Crystal record: Ga5NSb4 (I-4)

This crystal was derived from Ga5AsSb4 (I-4; itself made from GaSb by substitution) by replacing As by N.

How was it computed?
PBEsol: plane-wave DFT (VASP), gave the structure
PET-MAD-S 1.6: machine-learned potential, relaxed for itself

Computing times, on virtual CPUs of a shared server
Method | k-points | One run
PBEsol (VASP) | 5×5×5 | 3.8 min on 2 CPUs
PET-MAD-S 1.6 | n/a | under 1 s on 1 CPU
One run is the wall time to compute the 10-atom cell from scratch, at fixed geometry with those k-points, plus any analysis of its bands, orbitals and charges, which differs between methods.

What does the calculation predict?
Property | Method and value
Formation energy (eV/atom) | PBEsol gives −0.100, PET-MAD-S 1.6 gives −0.154
Volume per atom (Å³) | PBEsol gives 23.89, PET-MAD-S 1.6 gives 24.19
Bulk modulus (GPa) | PET-MAD-S 1.6 gives 59

It has no band gap in PBEsol.

What is known of its stability?
At 0 K, PET-MAD-S 1.6 finds no imaginary vibration in a supercell of 80 atoms.

Where are the atoms?
The crystal is tetragonal (I-4). Its primitive cell in extended XYZ format, in Å:
10
Lattice="-4.5403 4.5403 2.8969 4.5403 -4.5403 2.8969 4.5403 4.5403 -2.8969" pbc="T T T"
Ga 3.803 3.052 1.106
Ga 3.052 5.277 -1.106
Ga 1.488 -0.737 1.791
Ga 0.737 1.488 4.003
Ga 0 4.54 1.448
N 0 0 2.897
Sb 3.599 -1.952 2.874
Sb 2.588 0.941 0.023
Sb 1.952 3.599 2.919
Sb 0.941 6.492 -0.023